Crystal record: AgInIr4O8 (F-43m)

AgInIr4O8 was built from CuInIr4O8 (F-43m; itself made from MnRh2O4 by substitution) by replacing Cu by Ag.

PBE: plane-wave DFT (Quantum ESPRESSO), gave the structure
SevenNet-0: machine-learned potential, relaxed for itself
r2SCAN: meta-GGA DFT (VASP), at the PBE geometry

Computing times, on virtual CPUs of a shared server
Method | k-points | One run
PBE (Quantum ESPRESSO) | 6×6×6 | 97 s on 8 CPUs
r2SCAN (VASP) | 6×6×6 | not given
SevenNet-0 | n/a | under 1 s on 1 CPU
One run is the wall time to compute the 14-atom cell from scratch, at fixed geometry with those k-points, plus any analysis of its bands, orbitals and charges, which differs between methods.

The density of states is a broadened average over interpolated bands, and can be 20% or more from the value at the Fermi level itself. The orbitals' densities at the program's own Fermi level add up to more than the PBE density of states. Two such values in three are over 10% too low, and some by half. A review of the runs doubts the density of states, as the average over energy may be centred away from the program's own Fermi level.

data_AgInIr4O8
_symmetry_space_group_name_H-M 'F-43m'
_symmetry_Int_Tables_number 216
_cell_length_a 9.011
_cell_length_b 9.011
_cell_length_c 9.011
_cell_angle_alpha 90
_cell_angle_beta 90
_cell_angle_gamma 90
loop_
_atom_site_label
_atom_site_fract_x
_atom_site_fract_y
_atom_site_fract_z
O1 0.1028 0.1028 0.3972
O2 0.1447 0.1447 0.8553
Ag1 0.25 0.25 0.25
In1 0 0 0
Ir1 0.1236 0.1236 0.6236

At 0 K, SevenNet-0 finds no imaginary vibration at the zone centre.

Method | Formation energy (eV/atom) | Volume per atom (Å³) | Bulk modulus (GPa) | Density of states within 0.4 eV of E_F (states/eV per atom)
PBE | −0.514 | 13.07 | n/a | 0.38
SevenNet-0 | −0.559 | 13.22 | 111 | n/a
r2SCAN | n/a | n/a | n/a | 0.25

It has no band gap in PBE, and the states at the Fermi level are mainly Ir d and O p.